Relaxed structures: ScAuSn

In ScAuSn, one Sc atom in 8 was replaced by Ti, Mn or Hf. All runs used one cell of 24 atoms, in which the atoms and the lattice relaxed.

Ti substituting for Sc in ScAuSn (F-43m), 1 in 8, spin-polarized, relaxed in PBE:
{"group": "F-43m", "cell": {"a": 12.986}, "sites": [["Au", "16e", 0.125, 0.125, 0.125], ["Au", "16e", 0.127, 0.127, 0.627], ["Sc", "4c", 0.25, 0.25, 0.25], ["Sc", "24f", 0, 0, 0.2495], ["Sn", "4a", 0, 0, 0], ["Sn", "4b", 0, 0, 0.5], ["Sn", "24g", 0.0006, 0.25, 0.75], ["Ti", "4d", 0.25, 0.25, 0.75]]}

Mn substituting for Sc in ScAuSn (F-43m), 1 in 8, spin-polarized, relaxed in PBE:
{"group": "F-43m", "cell": {"a": 13.008}, "sites": [["Au", "16e", 0.1252, 0.1252, 0.1252], ["Au", "16e", 0.1254, 0.1254, 0.6254], ["Mn", "4d", 0.25, 0.25, 0.75], ["Sc", "4c", 0.25, 0.25, 0.25], ["Sc", "24f", 0, 0, 0.2497], ["Sn", "4a", 0, 0, 0], ["Sn", "4b", 0, 0, 0.5], ["Sn", "24g", 0.0015, 0.25, 0.75]]}

Hf substituting for Sc in ScAuSn (F-43m), 1 in 8, relaxed in PBE:
{"group": "F-43m", "cell": {"a": 13.02}, "sites": [["Au", "16e", 0.1248, 0.1248, 0.1248], ["Au", "16e", 0.126, 0.126, 0.626], ["Hf", "4d", 0.25, 0.25, 0.75], ["Sc", "4c", 0.25, 0.25, 0.25], ["Sc", "24f", 0, 0, 0.2497], ["Sn", "4a", 0, 0, 0], ["Sn", "4b", 0, 0, 0.5], ["Sn", "24g", 0.0009, 0.25, 0.25]]}
